Relaxed structures: MnPdNi4

In MnPdNi4, every Mn atom was replaced by Fe, Co or Pt. Each began in the structure of MnPdNi4, and the atoms and the lattice relaxed within its symmetry.

MnPdNi4 (F-43m), spin-polarized, relaxed in vdW-DF-cx (VASP):
{"group": "F-43m", "cell": {"a": 6.562}, "sites": [["Mn", "4a", 0, 0, 0], ["Ni", "16e", 0.1249, 0.1249, 0.6249], ["Pd", "4c", 0.25, 0.25, 0.25]]}

MnPdNi4 (F-43m), spin-polarized, relaxed in mBEEF (VASP) (doubtful):
{"group": "F-43m", "cell": {"a": 6.607}, "sites": [["Mn", "4a", 0, 0, 0], ["Ni", "16e", 0.1241, 0.1241, 0.6241], ["Pd", "4c", 0.25, 0.25, 0.25]]}

MnPdNi4 (F-43m), spin-polarized, relaxed in HISS (our DFT code) (doubtful):
{"group": "F-43m", "cell": {"a": 6.696}, "sites": [["Mn", "4a", 0, 0, 0], ["Ni", "16e", 0.1226, 0.1226, 0.6226], ["Pd", "4c", 0.25, 0.25, 0.25]]}

MnPdNi4 (F-43m), spin-polarized, relaxed in HSE06 (our DFT code) (doubtful):
{"group": "F-43m", "cell": {"a": 6.689}, "sites": [["Mn", "4a", 0, 0, 0], ["Ni", "16e", 0.1232, 0.1232, 0.6232], ["Pd", "4c", 0.25, 0.25, 0.25]]}

FePdNi4 (F-43m), spin-polarized, relaxed in vdW-DF-cx (VASP):
{"group": "F-43m", "cell": {"a": 6.529}, "sites": [["Fe", "4a", 0, 0, 0], ["Ni", "16e", 0.125, 0.125, 0.625], ["Pd", "4c", 0.25, 0.25, 0.25]]}

FePdNi4 (F-43m), spin-polarized, relaxed in r2SCAN (our DFT code):
{"group": "F-43m", "cell": {"a": 6.559}, "sites": [["Fe", "4a", 0, 0, 0], ["Ni", "16e", 0.1249, 0.1249, 0.6249], ["Pd", "4c", 0.25, 0.25, 0.25]]}

FePdNi4 (F-43m), spin-polarized, relaxed in mBEEF (VASP):
{"group": "F-43m", "cell": {"a": 6.545}, "sites": [["Fe", "4a", 0, 0, 0], ["Ni", "16e", 0.1244, 0.1244, 0.6244], ["Pd", "4c", 0.25, 0.25, 0.25]]}

FePdNi4 (F-43m), spin-polarized, relaxed in HSE06 (our DFT code):
{"group": "F-43m", "cell": {"a": 6.612}, "sites": [["Fe", "4a", 0, 0, 0], ["Ni", "16e", 0.1236, 0.1236, 0.6236], ["Pd", "4c", 0.25, 0.25, 0.25]]}

CoPdNi4 (F-43m), spin-polarized, unstable to distortion according to a learned potential, relaxed in vdW-DF-cx (VASP):
{"group": "F-43m", "cell": {"a": 6.513}, "sites": [["Co", "4a", 0, 0, 0], ["Ni", "16e", 0.1252, 0.1252, 0.6252], ["Pd", "4c", 0.25, 0.25, 0.25]]}

CoPdNi4 (F-43m), spin-polarized, unstable to distortion according to a learned potential, relaxed in r2SCAN (our DFT code):
{"group": "F-43m", "cell": {"a": 6.541}, "sites": [["Co", "4a", 0, 0, 0], ["Ni", "16e", 0.1252, 0.1252, 0.6252], ["Pd", "4c", 0.25, 0.25, 0.25]]}

CoPdNi4 (F-43m), spin-polarized, unstable to distortion according to a learned potential, relaxed in mBEEF (VASP):
{"group": "F-43m", "cell": {"a": 6.517}, "sites": [["Co", "4a", 0, 0, 0], ["Ni", "16e", 0.1251, 0.1251, 0.6251], ["Pd", "4c", 0.25, 0.25, 0.25]]}

CoPdNi4 (F-43m), spin-polarized, unstable to distortion according to a learned potential, relaxed in HSE06 (our DFT code) (doubtful):
{"group": "F-43m", "cell": {"a": 6.705}, "sites": [["Co", "4a", 0, 0, 0], ["Ni", "16e", 0.1264, 0.1264, 0.6264], ["Pd", "4c", 0.25, 0.25, 0.25]]}

PtPdNi4 (F-43m), spin-polarized, relaxed in vdW-DF-cx (VASP):
{"group": "F-43m", "cell": {"a": 6.602}, "sites": [["Ni", "16e", 0.1251, 0.1251, 0.6251], ["Pd", "4c", 0.25, 0.25, 0.25], ["Pt", "4a", 0, 0, 0]]}

PtPdNi4 (F-43m), spin-polarized, relaxed in HISS (our DFT code):
{"group": "F-43m", "cell": {"a": 6.666}, "sites": [["Ni", "16e", 0.125, 0.125, 0.625], ["Pd", "4c", 0.25, 0.25, 0.25], ["Pt", "4a", 0, 0, 0]]}

PtPdNi4 (F-43m), spin-polarized, relaxed in HSE06 (our DFT code):
{"group": "F-43m", "cell": {"a": 6.675}, "sites": [["Ni", "16e", 0.125, 0.125, 0.625], ["Pd", "4c", 0.25, 0.25, 0.25], ["Pt", "4a", 0, 0, 0]]}

PtPdNi4 (F-43m), held on the lattice of MnPdNi4, spin-polarized, relaxed in PBEsol (our DFT code):
{"group": "F-43m", "cell": {"a": 6.548}, "sites": [["Ni", "16e", 0.1251, 0.1251, 0.6251], ["Pd", "4c", 0.25, 0.25, 0.25], ["Pt", "4a", 0, 0, 0]]}

PtPdNi4 (F-43m), held on the lattice of MnPdNi4, spin-polarized, relaxed in vdW-DF-cx (VASP):
{"group": "F-43m", "cell": {"a": 6.562}, "sites": [["Ni", "16e", 0.125, 0.125, 0.625], ["Pd", "4c", 0.25, 0.25, 0.25], ["Pt", "4a", 0, 0, 0]]}

PtPdNi4 (F-43m), held on the lattice of MnPdNi4, spin-polarized, relaxed in r2SCAN (our DFT code):
{"group": "F-43m", "cell": {"a": 6.611}, "sites": [["Ni", "16e", 0.1252, 0.1252, 0.6252], ["Pd", "4c", 0.25, 0.25, 0.25], ["Pt", "4a", 0, 0, 0]]}

PtPdNi4 (F-43m), held on the lattice of MnPdNi4, spin-polarized, relaxed in mBEEF (VASP):
{"group": "F-43m", "cell": {"a": 6.604}, "sites": [["Ni", "16e", 0.1251, 0.1251, 0.6251], ["Pd", "4c", 0.25, 0.25, 0.25], ["Pt", "4a", 0, 0, 0]]}

PtPdNi4 (F-43m), held on the lattice of MnPdNi4, spin-polarized, relaxed in HSE06 (our DFT code):
{"group": "F-43m", "cell": {"a": 6.69}, "sites": [["Ni", "16e", 0.125, 0.125, 0.625], ["Pd", "4c", 0.25, 0.25, 0.25], ["Pt", "4a", 0, 0, 0]]}
